Computed properties of BaPb5 (P6/mmm)

BaPb5 was derived from BaSn5 (P6/mmm) by replacing Sn by Pb.

How was it computed?
r2SCAN: meta-GGA DFT (our DFT code), gave the structure
HSE06: hybrid DFT (our DFT code), relaxed for itself
PBEsol: plane-wave DFT (our DFT code), relaxed for itself
MACE-MPA-0: machine-learned potential, relaxed for itself

Computing times, on virtual CPUs of a shared Intel Xeon server
Method | k-points | One run
r2SCAN (our DFT code) | 9×9×6 | 89 s on 1 CPU
r2SCAN (VASP) | 9×9×6 | not given
PBEsol (our DFT code) | 9×9×6 | 41 s on 1 CPU
mBEEF (VASP) | 9×9×6 | not given
r2SCAN+rVV10 (VASP) | 9×9×6 | not given
HSE06 (our DFT code) | 7×7×5 | 2.6 min on 16 CPUs
HISS (our DFT code) | 7×7×5 | 4.5 min on 16 CPUs
MACE-MPA-0 | n/a | under 1 s on 1 CPU
One run is the wall time to compute the 6-atom cell from scratch, at fixed geometry with those k-points, plus any analysis of its bands, orbitals and charges, which differs between methods.

r2SCAN: This metal's phonons change too much with the k-mesh or smearing to give. HSE06 tends to make a metal's bands too wide and its moments too large, so a GGA is often nearer to measurement. The density of states is a broadened average over interpolated bands, and can be 20% or more from the value at the Fermi level itself.

Where are the atoms?
The crystal is hexagonal (P6/mmm). Its primitive cell in extended XYZ format, in Å:
6
Lattice="5.634 0 0 -2.817 4.8792 0 0 0 7.2788" pbc="T T T"
Pb 2.817 1.626 5.689
Pb 0 0 0
Pb 2.817 1.626 1.59
Pb 0 3.253 1.59
Pb 0 3.253 5.689
Ba 0 0 3.639

What is known of its stability?
At 0 K, MACE-MPA-0 finds a vibration that is very soft or unstable.

What does the calculation predict?
Property | Method and value
Formation energy (eV/atom) | r2SCAN gives −0.335, HSE06 gives −0.283, PBEsol gives −0.276, MACE-MPA-0 gives −0.219
Volume per atom (Å³) | r2SCAN gives 33.35, HSE06 gives 33.23, PBEsol gives 31.89, MACE-MPA-0 gives 33.89
Bulk modulus (GPa) | PBEsol gives 38, MACE-MPA-0 gives 29
Density of states at E_F (states/eV per atom) | r2SCAN gives 0.46, HSE06 gives 0.39, PBEsol gives 0.47

It has no band gap in r2SCAN, and the states at the Fermi level are mainly Pb p. It has none in HSE06 or HISS either.